Relaxed structures: NbW2ReS8

A uniaxial stress strained NbW2ReS8 along [001]. Positive strain is tensile. Indices refer to the conventional cell of the ordered crystal (Pmm2). On the hexagonal axes of the simpler crystal in which Nb and Re aren't told apart, [001] is of the type <10-10>. The atoms and the rest of the lattice relaxed, so that the only stress is the imposed one.

NbW2ReS8 (Pmm2), -0.8% uniaxial strain along [001], relaxed in rev-vdW-DF2 (VASP):
{"group": "Pmm2", "cell": {"a": 3.186, "b": 12.401, "c": 5.468}, "sites": [["Nb", "1d", 0.5, 0.5, 0.1654], ["Re", "1b", 0, 0.5, 0.6623], ["S", "2g", 0, 0.1272, 0.6691], ["S", "2g", 0, 0.37, 0.3385], ["S", "2h", 0.5, 0.1272, 0.1689], ["S", "2h", 0.5, 0.3736, 0.8245], ["W", "1a", 0, 0, 0.3352], ["W", "1c", 0.5, 0, 0.835]]}

NbW2ReS8 (Pmm2), +0.8% uniaxial strain along [001], relaxed in rev-vdW-DF2 (VASP):
{"group": "Pmm2", "cell": {"a": 3.175, "b": 12.369, "c": 5.556}, "sites": [["Nb", "1d", 0.5, 0.5, 0.1659], ["Re", "1b", 0, 0.5, 0.663], ["S", "2g", 0, 0.1269, 0.6673], ["S", "2g", 0, 0.3703, 0.3408], ["S", "2h", 0.5, 0.127, 0.167], ["S", "2h", 0.5, 0.3738, 0.8261], ["W", "1a", 0, 0, 0.3345], ["W", "1c", 0.5, 0, 0.8343]]}

NbW2ReS8 (Pmm2), +1.6% uniaxial strain along [001], relaxed in rev-vdW-DF2 (VASP):
{"group": "Pmm2", "cell": {"a": 3.17, "b": 12.352, "c": 5.6}, "sites": [["Nb", "1d", 0.5, 0.5, 0.1662], ["Re", "1b", 0, 0.5, 0.6634], ["S", "2g", 0, 0.1268, 0.6663], ["S", "2g", 0, 0.3705, 0.3419], ["S", "2h", 0.5, 0.1268, 0.1661], ["S", "2h", 0.5, 0.3739, 0.8269], ["W", "1a", 0, 0, 0.3341], ["W", "1c", 0.5, 0, 0.8339]]}

NbW2ReS8 (Pmm2), +1.6% uniaxial strain along [001], other dimensions held, relaxed in rev-vdW-DF2 (VASP):
{"group": "Pmm2", "cell": {"a": 3.181, "b": 12.38, "c": 5.6}, "sites": [["Nb", "1d", 0.5, 0.5, 0.166], ["Re", "1b", 0, 0.5, 0.663], ["S", "2g", 0, 0.1264, 0.6669], ["S", "2g", 0, 0.3709, 0.3414], ["S", "2h", 0.5, 0.1264, 0.1666], ["S", "2h", 0.5, 0.3743, 0.8263], ["W", "1a", 0, 0, 0.3344], ["W", "1c", 0.5, 0, 0.8343]]}
